Relaxed structures: Ga4NP2As

One point defect at a time was put into Ga4NP2As: As vacancy; Ga-on-As antisite. The perfect cell has 32 atoms. Its lattice was held, and the atoms relaxed.

A neutral As vacancy in Ga4NP2As (P-4m2), 32-atom cell, relaxed in r2SCAN:
{"group": "I-4m2", "cell": {"a": 7.486, "c": 20.839}, "sites": [["As", "2d", 0, 0.5, 0.75], ["As", "4e", 0, 0, 0.2513], ["Ga", "8i", 0, 0.2458, 0.547], ["Ga", "8i", 0, 0.2487, 0.8214], ["Ga", "8i", 0, 0.2502, 0.0445], ["Ga", "8i", 0, 0.2726, 0.3192], ["N", "2a", 0, 0, 0], ["N", "2b", 0, 0, 0.5], ["N", "4f", 0, 0.5, 0.5023], ["P", "16j", 0.2464, 0.2518, 0.1133]]}

A neutral As vacancy in Ga4NP2As (P-4m2), 32-atom cell, relaxed in PBEsol:
{"group": "I-4m2", "cell": {"a": 7.474, "c": 20.791}, "sites": [["As", "2d", 0, 0.5, 0.75], ["As", "4e", 0, 0, 0.2514], ["Ga", "8i", 0, 0.245, 0.5472], ["Ga", "8i", 0, 0.2483, 0.8217], ["Ga", "8i", 0, 0.2505, 0.044], ["Ga", "8i", 0, 0.2758, 0.3181], ["N", "2a", 0, 0, 0], ["N", "2b", 0, 0, 0.5], ["N", "4f", 0, 0.5, 0.5029], ["P", "16j", 0.2458, 0.2528, 0.1135]]}

A neutral Ga-on-As antisite in Ga4NP2As (P-4m2), 32-atom cell, spin-polarized, relaxed in r2SCAN:
{"group": "I-4m2", "cell": {"a": 7.486, "c": 20.839}, "sites": [["As", "2d", 0, 0.5, 0.75], ["As", "4e", 0, 0, 0.251], ["Ga", "2c", 0, 0.5, 0.25], ["Ga", "8i", 0, 0.2482, 0.0457], ["Ga", "8i", 0, 0.2499, 0.8214], ["Ga", "8i", 0, 0.2524, 0.5434], ["Ga", "8i", 0, 0.2546, 0.3257], ["N", "2a", 0, 0, 0], ["N", "2b", 0, 0, 0.5], ["N", "4f", 0, 0.5, 0.0019], ["P", "16j", 0.2476, 0.2523, 0.8891]]}

A neutral Ga-on-As antisite in Ga4NP2As (P-4m2), 32-atom cell, spin-polarized, relaxed in PBEsol:
{"group": "I-4m2", "cell": {"a": 7.474, "c": 20.791}, "sites": [["As", "2d", 0, 0.5, 0.75], ["As", "4e", 0, 0, 0.2511], ["Ga", "2c", 0, 0.5, 0.25], ["Ga", "8i", 0, 0.2481, 0.0454], ["Ga", "8i", 0, 0.2497, 0.8215], ["Ga", "8i", 0, 0.2524, 0.543], ["Ga", "8i", 0, 0.2548, 0.3258], ["N", "2a", 0, 0, 0], ["N", "2b", 0, 0, 0.5], ["N", "4f", 0, 0.5, 0.002], ["P", "16j", 0.2475, 0.2524, 0.6107]]}
